Relaxed structures: PtGaGe

In PtGaGe, a fraction x of the Ga atoms was replaced by Al. Every composition used one cell of 12 atoms with 4 of these sites, and the atoms and the lattice relaxed.

PtGaGe (F-43m), relaxed in AM05 (VASP):
{"group": "F-43m", "cell": {"a": 5.945}, "sites": [["Ga", "4c", 0.25, 0.25, 0.25], ["Ge", "4d", 0.25, 0.25, 0.75], ["Pt", "4a", 0, 0, 0]]}

PtGaGe (F-43m), relaxed in MS-B86bl (VASP):
{"group": "F-43m", "cell": {"a": 5.95}, "sites": [["Ga", "4c", 0.25, 0.25, 0.25], ["Ge", "4d", 0.25, 0.25, 0.75], ["Pt", "4a", 0, 0, 0]]}

Pt4AlGa3Ge4 (P-43m), relaxed in PBEsol (our DFT code):
{"group": "P-43m", "cell": {"a": 5.944}, "sites": [["Al", "1a", 0, 0, 0], ["Ga", "3c", 0, 0.5, 0.5], ["Ge", "1b", 0.5, 0.5, 0.5], ["Ge", "3d", 0, 0, 0.5], ["Pt", "4e", 0.2468, 0.2468, 0.7532]]}

Pt4AlGa3Ge4 (P-43m), relaxed in AM05 (VASP):
{"group": "P-43m", "cell": {"a": 5.939}, "sites": [["Al", "1a", 0, 0, 0], ["Ga", "3c", 0, 0.5, 0.5], ["Ge", "1b", 0.5, 0.5, 0.5], ["Ge", "3d", 0, 0, 0.5], ["Pt", "4e", 0.2469, 0.2469, 0.7531]]}

Pt4AlGa3Ge4 (P-43m), relaxed in r2SCAN+SOC (our DFT code):
{"group": "P-43m", "cell": {"a": 5.951}, "sites": [["Al", "1a", 0, 0, 0], ["Ga", "3c", 0, 0.5, 0.5], ["Ge", "1b", 0.5, 0.5, 0.5], ["Ge", "3d", 0, 0, 0.5], ["Pt", "4e", 0.2467, 0.2467, 0.7533]]}

Pt4AlGa3Ge4 (P-43m), relaxed in HSE06 (our DFT code):
{"group": "P-43m", "cell": {"a": 5.957}, "sites": [["Al", "1a", 0, 0, 0], ["Ga", "3c", 0, 0.5, 0.5], ["Ge", "1b", 0.5, 0.5, 0.5], ["Ge", "3d", 0, 0, 0.5], ["Pt", "4e", 0.2462, 0.2462, 0.7538]]}

Pt2AlGaGe2 (P-4m2), relaxed in r2SCAN (our DFT code):
{"group": "P-4m2", "cell": {"a": 4.207, "c": 5.945}, "sites": [["Al", "1a", 0, 0, 0], ["Ga", "1c", 0.5, 0.5, 0.5], ["Ge", "1b", 0.5, 0.5, 0], ["Ge", "1d", 0, 0, 0.5], ["Pt", "2g", 0, 0.5, 0.2433]]}

Pt2AlGaGe2 (P-4m2), relaxed in PBEsol (our DFT code):
{"group": "P-4m2", "cell": {"a": 4.199, "c": 5.937}, "sites": [["Al", "1a", 0, 0, 0], ["Ga", "1c", 0.5, 0.5, 0.5], ["Ge", "1b", 0.5, 0.5, 0], ["Ge", "1d", 0, 0, 0.5], ["Pt", "2g", 0, 0.5, 0.2438]]}

Pt2AlGaGe2 (P-4m2), relaxed in AM05 (VASP):
{"group": "P-4m2", "cell": {"a": 4.196, "c": 5.93}, "sites": [["Al", "1a", 0, 0, 0], ["Ga", "1c", 0.5, 0.5, 0.5], ["Ge", "1b", 0.5, 0.5, 0], ["Ge", "1d", 0, 0, 0.5], ["Pt", "2g", 0, 0.5, 0.2441]]}

Pt2AlGaGe2 (P-4m2), relaxed in MS-B86bl (VASP):
{"group": "P-4m2", "cell": {"a": 4.202, "c": 5.946}, "sites": [["Al", "1a", 0, 0, 0], ["Ga", "1c", 0.5, 0.5, 0.5], ["Ge", "1b", 0.5, 0.5, 0], ["Ge", "1d", 0, 0, 0.5], ["Pt", "2g", 0, 0.5, 0.2444]]}

Pt2AlGaGe2 (P-4m2), relaxed in r2SCAN+SOC (our DFT code):
{"group": "P-4m2", "cell": {"a": 4.201, "c": 5.94}, "sites": [["Al", "1a", 0, 0, 0], ["Ga", "1c", 0.5, 0.5, 0.5], ["Ge", "1b", 0.5, 0.5, 0], ["Ge", "1d", 0, 0, 0.5], ["Pt", "2g", 0, 0.5, 0.2437]]}

Pt2AlGaGe2 (P-4m2), relaxed in HSE06 (our DFT code):
{"group": "P-4m2", "cell": {"a": 4.207, "c": 5.941}, "sites": [["Al", "1a", 0, 0, 0], ["Ga", "1c", 0.5, 0.5, 0.5], ["Ge", "1b", 0.5, 0.5, 0], ["Ge", "1d", 0, 0, 0.5], ["Pt", "2g", 0, 0.5, 0.2428]]}

Pt4Al3GaGe4 (P-43m), relaxed in PBEsol (our DFT code):
{"group": "P-43m", "cell": {"a": 5.93}, "sites": [["Al", "3d", 0, 0, 0.5], ["Ga", "1b", 0.5, 0.5, 0.5], ["Ge", "1a", 0, 0, 0], ["Ge", "3c", 0, 0.5, 0.5], ["Pt", "4e", 0.247, 0.247, 0.247]]}

Pt4Al3GaGe4 (P-43m), relaxed in AM05 (VASP):
{"group": "P-43m", "cell": {"a": 5.926}, "sites": [["Al", "3d", 0, 0, 0.5], ["Ga", "1b", 0.5, 0.5, 0.5], ["Ge", "1a", 0, 0, 0], ["Ge", "3c", 0, 0.5, 0.5], ["Pt", "4e", 0.2471, 0.2471, 0.2471]]}

Pt4Al3GaGe4 (P-43m), relaxed in r2SCAN+SOC (our DFT code):
{"group": "P-43m", "cell": {"a": 5.931}, "sites": [["Al", "3d", 0, 0, 0.5], ["Ga", "1b", 0.5, 0.5, 0.5], ["Ge", "1a", 0, 0, 0], ["Ge", "3c", 0, 0.5, 0.5], ["Pt", "4e", 0.247, 0.247, 0.247]]}

Pt4Al3GaGe4 (P-43m), relaxed in HSE06 (our DFT code):
{"group": "P-43m", "cell": {"a": 5.936}, "sites": [["Al", "3d", 0, 0, 0.5], ["Ga", "1b", 0.5, 0.5, 0.5], ["Ge", "1a", 0, 0, 0], ["Ge", "3c", 0, 0.5, 0.5], ["Pt", "4e", 0.2466, 0.2466, 0.2466]]}

PtAlGe (F-43m), relaxed in PBEsol (our DFT code):
{"group": "F-43m", "cell": {"a": 5.922}, "sites": [["Al", "4c", 0.25, 0.25, 0.25], ["Ge", "4d", 0.25, 0.25, 0.75], ["Pt", "4a", 0, 0, 0]]}

PtAlGe (F-43m), relaxed in AM05 (VASP):
{"group": "F-43m", "cell": {"a": 5.919}, "sites": [["Al", "4c", 0.25, 0.25, 0.25], ["Ge", "4d", 0.25, 0.25, 0.75], ["Pt", "4a", 0, 0, 0]]}

PtAlGe (F-43m), relaxed in r2SCAN+SOC (our DFT code):
{"group": "F-43m", "cell": {"a": 5.919}, "sites": [["Al", "4c", 0.25, 0.25, 0.25], ["Ge", "4d", 0.25, 0.25, 0.75], ["Pt", "4a", 0, 0, 0]]}

PtAlGe (F-43m), relaxed in HSE06 (our DFT code):
{"group": "F-43m", "cell": {"a": 5.911}, "sites": [["Al", "4c", 0.25, 0.25, 0.25], ["Ge", "4d", 0.25, 0.25, 0.75], ["Pt", "4a", 0, 0, 0]]}
